Relaxed structures: GaAl4As4Sb

In GaAl4As4Sb, every Sb atom was replaced by P or Bi. Each began in the structure of GaAl4As4Sb, and the atoms and the lattice relaxed within its symmetry.

GaAl4As4Sb (I-4m2), relaxed in mBEEF (VASP):
{"group": "I-4m2", "cell": {"a": 4.079, "c": 28.988}, "sites": [["Al", "4e", 0, 0, 0.0968], ["Al", "4e", 0, 0, 0.3064], ["As", "4f", 0, 0.5, 0.1452], ["As", "4f", 0, 0.5, 0.5488], ["Ga", "2b", 0, 0, 0.5], ["Sb", "2d", 0, 0.5, 0.75]]}

GaAl4As4Sb (I-4m2), relaxed in LDA (SIESTA):
{"group": "I-4m2", "cell": {"a": 4.065, "c": 28.679}, "sites": [["Al", "4e", 0, 0, 0.0966], ["Al", "4e", 0, 0, 0.3064], ["As", "4f", 0, 0.5, 0.145], ["As", "4f", 0, 0.5, 0.5485], ["Ga", "2b", 0, 0, 0.5], ["Sb", "2d", 0, 0.5, 0.75]]}

GaAl4As4P (I-4m2), relaxed in PBEsol (VASP):
{"group": "I-4m2", "cell": {"a": 3.987, "c": 28.138}, "sites": [["Al", "4e", 0, 0, 0.1013], ["Al", "4e", 0, 0, 0.2972], ["As", "4f", 0, 0.5, 0.1521], ["As", "4f", 0, 0.5, 0.5506], ["Ga", "2b", 0, 0, 0.5], ["P", "2d", 0, 0.5, 0.75]]}

GaAl4As4Bi (I-4m2), relaxed in PBEsol (VASP):
{"group": "I-4m2", "cell": {"a": 4.106, "c": 29.039}, "sites": [["Al", "4e", 0, 0, 0.0954], ["Al", "4e", 0, 0, 0.3087], ["As", "4f", 0, 0.5, 0.1432], ["As", "4f", 0, 0.5, 0.5478], ["Bi", "2d", 0, 0.5, 0.75], ["Ga", "2b", 0, 0, 0.5]]}

GaAl4As4Bi (I-4m2), relaxed in mBEEF (VASP):
{"group": "I-4m2", "cell": {"a": 4.099, "c": 29.174}, "sites": [["Al", "4e", 0, 0, 0.0957], ["Al", "4e", 0, 0, 0.3085], ["As", "4f", 0, 0.5, 0.1436], ["As", "4f", 0, 0.5, 0.5483], ["Bi", "2d", 0, 0.5, 0.75], ["Ga", "2b", 0, 0, 0.5]]}

GaAl4As4Bi (I-4m2), relaxed in LDA (SIESTA):
{"group": "I-4m2", "cell": {"a": 4.087, "c": 28.894}, "sites": [["Al", "4e", 0, 0, 0.0953], ["Al", "4e", 0, 0, 0.3087], ["As", "4f", 0, 0.5, 0.1432], ["As", "4f", 0, 0.5, 0.5479], ["Bi", "2d", 0, 0.5, 0.75], ["Ga", "2b", 0, 0, 0.5]]}
